Crystal record: Lu6Co2Al (Immm)

The starting structure is that of Lu6Ni2Ga (Immm), with Ni replaced by Co, and Ga replaced by Al.

Method
VASP relaxed the atoms and the lattice in PBE, with PBE PAW potentials (Al, Co, Lu_3), a 520 eV cutoff, Gaussian smearing of 0.1 eV and 4×4×4 k-points along the computed cell's own vectors. The spins are collinear and spin–orbit coupling is left out, so no moment has an orbital part. An atom's moment is the part within a sphere round it, so the atoms' moments needn't add up to the cell's.

Computing times, on virtual CPUs of a shared Intel Xeon server
Method | k-points | Work | Runs | Total CPU time
PBE (VASP) | 4×4×4 | 1 cell of 18 atoms, relaxed | 4 | 3.8 h
A total includes any relaxation, mostly from another method's geometry, and further runs for band edges, spin states, other properties or references, whose cells and meshes can differ.

The PBE formation energy is against the pure elements, each relaxed by the same method, and has no fitted corrections. In a test on known compounds, such values lay typically 0.05 eV per atom from measured enthalpies, and over 0.18 in one case of ten. It doesn't show whether the crystal is stable against other compounds.

Structure
The crystal is orthorhombic, Immm (No. 71), with a = 9.048 Å, b = 9.260 Å, c = 9.730 Å. These and the sites are of the conventional cell, and the computed one has 18 atoms.

Element | Site | Position | Spin moment in PBE (μB)
Al | 2c | 0, 0, 1/2 | 0.00
Al | 2a | 0, 0, 0 | 0.00
Co | 4g | 0, 0.3320, 0 | 0.00
Co | 4j | 1/2, 0, 0.1166 | 0.00
Lu | 8l | 0, 0.1993, 0.2398 | 0.00
Lu | 8n | 0.2825, 0.1830, 0 | 0.00
Lu | 8m | 0.3111, 0, 0.3251 | 0.00

Results
Property | Method and value
Net spin moment of the 18-atom cell | PBE gives 0.00 μB
Formation energy | PBE gives −0.296 eV/atom
Volume | PBE gives 22.64 Å³ per atom

In PBE the state given has no atom with a moment of 0.1 μB or more, and no gap or one of under 0.1 eV. Its spins started with sizes of 2.5 μB on Co. The crystal was first relaxed from a start with parallel spins, and two other patterns of signs were then tried at that geometry. Both ended with much the same moments as the first. An order that wasn't tried may lie lower. The relaxation kept the symmetry of the atoms and their starting spins. Any distortions of under 0.02 Å were then averaged out.